Relaxed structures: Cd2SSe

Films of Cd2SSe with (11-20) faces were cut to different thicknesses. Each has the bulk's composition, and bare surfaces. Indices refer to the conventional cell of the ordered crystal (R3m). On the cubic axes of the simpler crystal in which S and Se aren't told apart, (11-20) is of the type {110}. The in-plane lattice was held at the bulk's, and all atoms relaxed.

Cd2SSe (R3m), relaxed in PBE (GPAW):
{"group": "R3m", "cell": {"a": 4.275, "c": 20.981}, "sites": [["Cd", "3a", 0, 0, 0.0034], ["Cd", "3a", 0, 0, 0.4964], ["S", "3a", 0, 0, 0.3744], ["Se", "3a", 0, 0, 0.8758]]}

The (11-20) surface of Cd2SSe (R3m), 4.3 Å film, relaxed in PBE (GPAW):
8
Lattice="7.4166 0.0001 0 -2.4646 6.9828 0 0 0 15.1437" pbc="T T F"
Se 1.064 4.491 6.21
S 5.994 1.001 6.424
Cd -1.066 3.348 7.207
Cd 1.441 6.871 7.231
Cd 2.673 3.379 7.913
Cd -2.298 6.839 7.937
S 4.762 4.493 8.72
Se 2.297 1 8.933

The (11-20) surface of Cd2SSe (R3m), 6.4 Å film, relaxed in PBE (GPAW):
12
Lattice="7.4166 0.0001 0 -2.4646 6.9828 0 0 0 17.2873" pbc="T T F"
Se 1.236 4.347 6.283
S 6.142 0.918 6.446
Cd -1.077 3.35 6.939
Cd 1.465 6.862 6.87
Cd 7.19 0.089 8.644
Se 2.317 0.974 8.644
Cd 2.331 3.667 8.644
S 4.812 4.467 8.644
Cd -1.077 3.35 10.349
Cd 1.465 6.862 10.418
S 6.142 0.918 10.842
Se 1.236 4.347 11.005

The (11-20) surface of Cd2SSe (R3m), 8.6 Å film, relaxed in PBE (GPAW):
16
Lattice="7.4166 0.0001 0 -2.4646 6.9828 0 0 0 19.431" pbc="T T F"
Se 1.21 4.368 6.195
S 6.131 0.921 6.456
Cd 1.491 6.824 7.003
Cd -1.017 3.329 7.066
Cd 2.439 3.591 8.405
Cd 7.269 0.032 8.525
S 4.855 4.434 8.715
Se 2.37 0.94 8.765
S 6.087 0.943 10.716
Se 1.137 4.432 10.666
Cd 6.037 3.524 10.906
Cd 3.672 0.1 11.026
Cd 2.723 3.332 12.428
Cd -2.249 6.82 12.365
S 4.899 4.413 12.975
Se 2.443 0.877 13.236
